Relaxed structures: Ta8Al

Biaxial strain was applied to Ta8Al in the (001) plane. Positive strain is tensile. The atoms and the rest of the lattice relaxed, so that the only stress is the imposed one.

Ta8Al (I4/mmm), relaxed in BEEF-vdW (VASP):
{"group": "I4/mmm", "cell": {"a": 9.744, "c": 3.436}, "sites": [["Al", "2a", 0, 0, 0], ["Ta", "8h", 0.1656, 0.1656, 0.5], ["Ta", "8i", 0, 0.3312, 0]]}

Ta8Al (I4/mmm), relaxed in r2SCAN+SOC (our DFT code):
{"group": "I4/mmm", "cell": {"a": 9.675, "c": 3.428}, "sites": [["Al", "2a", 0, 0, 0], ["Ta", "8h", 0.1653, 0.1653, 0.5], ["Ta", "8i", 0, 0.3311, 0]]}

Ta8Al (I4/mmm), relaxed in HSE06 (our DFT code):
{"group": "I4/mmm", "cell": {"a": 9.669, "c": 3.444}, "sites": [["Al", "2a", 0, 0, 0], ["Ta", "8h", 0.1654, 0.1654, 0.5], ["Ta", "8i", 0, 0.3316, 0]]}

Ta8Al (I4/mmm), -1% biaxial strain in the (001) plane, relaxed in r2SCAN (our DFT code):
{"group": "I4/mmm", "cell": {"a": 9.583, "c": 3.471}, "sites": [["Al", "2a", 0, 0, 0], ["Ta", "8h", 0.1646, 0.1646, 0.5], ["Ta", "8i", 0, 0.3303, 0]]}

Ta8Al (I4/mmm), -1% biaxial strain in the (001) plane, relaxed in PBEsol (our DFT code):
{"group": "I4/mmm", "cell": {"a": 9.558, "c": 3.42}, "sites": [["Al", "2a", 0, 0, 0], ["Ta", "8h", 0.1651, 0.1651, 0.5], ["Ta", "8i", 0, 0.3305, 0]]}

Ta8Al (I4/mmm), -1% biaxial strain in the (001) plane, relaxed in r2SCAN+SOC (our DFT code):
{"group": "I4/mmm", "cell": {"a": 9.578, "c": 3.473}, "sites": [["Al", "2a", 0, 0, 0], ["Ta", "8h", 0.1647, 0.1647, 0.5], ["Ta", "8i", 0, 0.3305, 0]]}

Ta8Al (I4/mmm), -1% biaxial strain in the (001) plane, relaxed in HSE06 (our DFT code):
{"group": "I4/mmm", "cell": {"a": 9.571, "c": 3.487}, "sites": [["Al", "2a", 0, 0, 0], ["Ta", "8h", 0.1647, 0.1647, 0.5], ["Ta", "8i", 0, 0.3307, 0]]}

Ta8Al (I4/mmm), -0.5% biaxial strain in the (001) plane, relaxed in r2SCAN (our DFT code):
{"group": "I4/mmm", "cell": {"a": 9.631, "c": 3.449}, "sites": [["Al", "2a", 0, 0, 0], ["Ta", "8h", 0.165, 0.165, 0.5], ["Ta", "8i", 0, 0.3307, 0]]}

Ta8Al (I4/mmm), -0.5% biaxial strain in the (001) plane, relaxed in PBEsol (our DFT code):
{"group": "I4/mmm", "cell": {"a": 9.606, "c": 3.397}, "sites": [["Al", "2a", 0, 0, 0], ["Ta", "8h", 0.1655, 0.1655, 0.5], ["Ta", "8i", 0, 0.3308, 0]]}

Ta8Al (I4/mmm), -0.5% biaxial strain in the (001) plane, relaxed in r2SCAN+SOC (our DFT code):
{"group": "I4/mmm", "cell": {"a": 9.627, "c": 3.45}, "sites": [["Al", "2a", 0, 0, 0], ["Ta", "8h", 0.165, 0.165, 0.5], ["Ta", "8i", 0, 0.3308, 0]]}

Ta8Al (I4/mmm), -0.5% biaxial strain in the (001) plane, relaxed in HSE06 (our DFT code):
{"group": "I4/mmm", "cell": {"a": 9.62, "c": 3.466}, "sites": [["Al", "2a", 0, 0, 0], ["Ta", "8h", 0.165, 0.165, 0.5], ["Ta", "8i", 0, 0.3311, 0]]}

Ta8Al (I4/mmm), +0.5% biaxial strain in the (001) plane, relaxed in r2SCAN (our DFT code):
{"group": "I4/mmm", "cell": {"a": 9.728, "c": 3.404}, "sites": [["Al", "2a", 0, 0, 0], ["Ta", "8h", 0.1657, 0.1657, 0.5], ["Ta", "8i", 0, 0.3312, 0]]}

Ta8Al (I4/mmm), +0.5% biaxial strain in the (001) plane, relaxed in PBEsol (our DFT code):
{"group": "I4/mmm", "cell": {"a": 9.703, "c": 3.351}, "sites": [["Al", "2a", 0, 0, 0], ["Ta", "8h", 0.1662, 0.1662, 0.5], ["Ta", "8i", 0, 0.3312, 0]]}

Ta8Al (I4/mmm), +0.5% biaxial strain in the (001) plane, relaxed in r2SCAN+SOC (our DFT code):
{"group": "I4/mmm", "cell": {"a": 9.723, "c": 3.405}, "sites": [["Al", "2a", 0, 0, 0], ["Ta", "8h", 0.1657, 0.1657, 0.5], ["Ta", "8i", 0, 0.3314, 0]]}

Ta8Al (I4/mmm), +0.5% biaxial strain in the (001) plane, relaxed in HSE06 (our DFT code):
{"group": "I4/mmm", "cell": {"a": 9.716, "c": 3.423}, "sites": [["Al", "2a", 0, 0, 0], ["Ta", "8h", 0.1658, 0.1658, 0.5], ["Ta", "8i", 0, 0.332, 0]]}

Ta8Al (I4/mmm), +1% biaxial strain in the (001) plane, relaxed in r2SCAN (our DFT code):
{"group": "I4/mmm", "cell": {"a": 9.776, "c": 3.381}, "sites": [["Al", "2a", 0, 0, 0], ["Ta", "8h", 0.166, 0.166, 0.5], ["Ta", "8i", 0, 0.3314, 0]]}

Ta8Al (I4/mmm), +1% biaxial strain in the (001) plane, relaxed in PBEsol (our DFT code):
{"group": "I4/mmm", "cell": {"a": 9.751, "c": 3.329}, "sites": [["Al", "2a", 0, 0, 0], ["Ta", "8h", 0.1666, 0.1666, 0.5], ["Ta", "8i", 0, 0.3314, 0]]}

Ta8Al (I4/mmm), +1% biaxial strain in the (001) plane, relaxed in BEEF-vdW (VASP):
{"group": "I4/mmm", "cell": {"a": 9.842, "c": 3.389}, "sites": [["Al", "2a", 0, 0, 0], ["Ta", "8h", 0.1662, 0.1662, 0.5], ["Ta", "8i", 0, 0.3316, 0]]}

Ta8Al (I4/mmm), +1% biaxial strain in the (001) plane, relaxed in r2SCAN+SOC (our DFT code):
{"group": "I4/mmm", "cell": {"a": 9.772, "c": 3.382}, "sites": [["Al", "2a", 0, 0, 0], ["Ta", "8h", 0.166, 0.166, 0.5], ["Ta", "8i", 0, 0.3316, 0]]}

Ta8Al (I4/mmm), +1% biaxial strain in the (001) plane, relaxed in HSE06 (our DFT code):
{"group": "I4/mmm", "cell": {"a": 9.765, "c": 3.402}, "sites": [["Al", "2a", 0, 0, 0], ["Ta", "8h", 0.1663, 0.1663, 0.5], ["Ta", "8i", 0, 0.3323, 0]]}

Ta8Al (I4/mmm), +1% biaxial strain in the (001) plane, other dimensions held, relaxed in r2SCAN (our DFT code):
{"group": "I4/mmm", "cell": {"a": 9.776, "c": 3.426}, "sites": [["Al", "2a", 0, 0, 0], ["Ta", "8h", 0.166, 0.166, 0.5], ["Ta", "8i", 0, 0.3313, 0]]}

Ta8Al (I4/mmm), +1% biaxial strain in the (001) plane, other dimensions held, relaxed in PBEsol (our DFT code):
{"group": "I4/mmm", "cell": {"a": 9.751, "c": 3.374}, "sites": [["Al", "2a", 0, 0, 0], ["Ta", "8h", 0.1666, 0.1666, 0.5], ["Ta", "8i", 0, 0.3314, 0]]}

Ta8Al (I4/mmm), +1% biaxial strain in the (001) plane, other dimensions held, relaxed in r2SCAN+SOC (our DFT code):
{"group": "I4/mmm", "cell": {"a": 9.772, "c": 3.428}, "sites": [["Al", "2a", 0, 0, 0], ["Ta", "8h", 0.166, 0.166, 0.5], ["Ta", "8i", 0, 0.3315, 0]]}

Ta8Al (I4/mmm), +1% biaxial strain in the (001) plane, other dimensions held, relaxed in HSE06 (our DFT code):
{"group": "I4/mmm", "cell": {"a": 9.765, "c": 3.445}, "sites": [["Al", "2a", 0, 0, 0], ["Ta", "8h", 0.1662, 0.1662, 0.5], ["Ta", "8i", 0, 0.3321, 0]]}
